Crystal record: CrFe2Rh (I-4m2)

The starting structure is a calculated one from the Alexandria database (agm003176803).

Structure relaxed by PBEsol in the program Quantum ESPRESSO. Relaxed separately: the machine-learned potential MACE-MPA-0.

Computing times, on virtual CPUs of a shared AMD EPYC server
Method | k-points | One run
PBEsol (Quantum ESPRESSO) | 15×15×15 | 7.8 min on 8 CPUs
RPA@PBEsol (VASP) | n/a | not given
MACE-MPA-0 | n/a | under 1 s on 1 CPU
PBEsol+DMFT (w2dynamics) | 18×18×18 | not given
One run is the wall time to compute the 4-atom cell from scratch, at fixed geometry with those k-points, plus any analysis of its bands, orbitals and charges, which differs between methods. The RPA's time for a cell covers about twenty starts of its program, on the primitive cell and several k-meshes, which count as one run. DMFT's k-points and times are for primitive cells, which can have fewer atoms, and one run covers its bands and all the iterations of its loop.

The spins were started parallel, and another order may lie lower.

The crystal is tetragonal (I-4m2). Its primitive cell in POSCAR format:
CrFe2Rh
1.0
-1.8032 1.8032 3.6574
1.8032 -1.8032 3.6574
1.8032 1.8032 -3.6574
Cr Fe Rh
1 2 1
Direct
0 0 0
0.5 0.5 0
0.25 0.75 0.5
0.75 0.25 0.5

Property | Method and value
Formation energy (eV/atom) | MACE-MPA-0 gives 0.043
Volume per atom (Å³) | MACE-MPA-0 gives 12.29
Bulk modulus (GPa) | MACE-MPA-0 gives 152

r2SCAN in the program GPAW has no result, as it relaxes the parent to another structure. Dynamical mean-field theory (PBEsol+DMFT in w2dynamics; U = 4.5 eV and J = 0.7 eV on Cr d; U = 6.6 eV and J = 0.82 eV on Fe d; U = 4.5 eV and J = 0.67 eV on Rh d) describes the paramagnet at 600 K. Such results depend on U and J. The paramagnet is a metal whose quasiparticles are damped, so its mass enhancement is rough. It has a mass enhancement of 2.3 and unscreened d moments of up to 1.2 μB.

At 0 K, MACE-MPA-0 finds no imaginary vibration in a supercell of 32 atoms. The RPA's numerical error is about 5 meV per atom in a crystal with a clear gap and 15 in one without (40 in a magnetic metal), or at times three times that, so it doesn't resolve smaller differences. Its formation energies count from magnetic elements whose own energies can be 0.1 to 0.2 eV per atom off. In RPA@PBEsol (VASP), at the PBEsol geometry and so with some strain energy, this crystal's formation energy from the elements is 0.008 eV/atom.